Relaxed structures: RhPtNi2Ge2

One point defect at a time was put into RhPtNi2Ge2: Rh-on-Ni antisite; Rh vacancy. The perfect cell has 24 atoms. Its lattice was held, and the atoms relaxed.

RhPtNi2Ge2 (P4mm), relaxed in PBEsol (VASP):
{"group": "P4mm", "cell": {"a": 3.562, "c": 6.191}, "sites": [["Ge", "1a", 0, 0, 0.7498], ["Ge", "1b", 0.5, 0.5, 0.2524], ["Ni", "2c", 0, 0.5, 0], ["Pt", "1a", 0, 0, 0.3565], ["Rh", "1b", 0.5, 0.5, 0.6423]]}

A neutral Rh-on-Ni antisite in RhPtNi2Ge2 (P4mm), 24-atom cell, relaxed in r2SCAN (VASP):
{"group": "Imm2", "cell": {"a": 7.166, "b": 7.166, "c": 12.388}, "sites": [["Ge", "4c", 0.2434, 0.5, 0.6255], ["Ge", "4c", 0.2492, 0, 0.6252], ["Ge", "4d", 0, 0.2493, 0.3733], ["Ge", "4d", 0, 0.2542, 0.8735], ["Ni", "2a", 0, 0, 0.4997], ["Ni", "2b", 0, 0.5, 0.0002], ["Ni", "2b", 0, 0.5, 0.4986], ["Ni", "8e", 0.2444, 0.2445, 0.5001], ["Pt", "4c", 0.2462, 0.5, 0.3211], ["Pt", "4c", 0.2488, 0, 0.321], ["Rh", "2a", 0, 0, 0.0012], ["Rh", "4d", 0, 0.2475, 0.6796], ["Rh", "4d", 0, 0.2587, 0.1798]]}

A neutral Rh-on-Ni antisite in RhPtNi2Ge2 (P4mm), 24-atom cell, relaxed in PBEsol (VASP):
{"group": "Imm2", "cell": {"a": 7.124, "b": 7.124, "c": 12.382}, "sites": [["Ge", "4c", 0.2436, 0, 0.6258], ["Ge", "4c", 0.2491, 0.5, 0.6256], ["Ge", "4d", 0, 0.2455, 0.8732], ["Ge", "4d", 0, 0.2506, 0.3731], ["Ni", "2a", 0, 0, 0.0006], ["Ni", "2a", 0, 0, 0.4985], ["Ni", "2b", 0, 0.5, 0.4997], ["Ni", "8e", 0.2446, 0.2554, 0.5001], ["Pt", "4c", 0.2467, 0, 0.321], ["Pt", "4c", 0.2486, 0.5, 0.3209], ["Rh", "2b", 0, 0.5, 0.0009], ["Rh", "4d", 0, 0.2426, 0.1797], ["Rh", "4d", 0, 0.2525, 0.6795]]}

A neutral Rh vacancy in RhPtNi2Ge2 (P4mm), 24-atom cell, relaxed in r2SCAN (VASP):
{"group": "I4mm", "cell": {"a": 7.166, "c": 12.388}, "sites": [["Ge", "2a", 0, 0, 0.3679], ["Ge", "2a", 0, 0, 0.8774], ["Ge", "4b", 0, 0.5, 0.3735], ["Ge", "8c", 0.2484, 0.2484, 0.6248], ["Ni", "8d", 0, 0.2489, 0.4984], ["Ni", "8d", 0, 0.2499, 0.0022], ["Pt", "8c", 0.2481, 0.2481, 0.3217], ["Rh", "2a", 0, 0, 0.681], ["Rh", "4b", 0, 0.5, 0.1789]]}

A neutral Rh vacancy in RhPtNi2Ge2 (P4mm), 24-atom cell, relaxed in PBEsol (VASP):
{"group": "I4mm", "cell": {"a": 7.124, "c": 12.382}, "sites": [["Ge", "2a", 0, 0, 0.3667], ["Ge", "2a", 0, 0, 0.8769], ["Ge", "4b", 0, 0.5, 0.3734], ["Ge", "8c", 0.2489, 0.2489, 0.6252], ["Ni", "8d", 0, 0.2485, 0.4985], ["Ni", "8d", 0, 0.2501, 0.002], ["Pt", "8c", 0.2487, 0.2487, 0.3218], ["Rh", "2a", 0, 0, 0.6807], ["Rh", "4b", 0, 0.5, 0.1791]]}
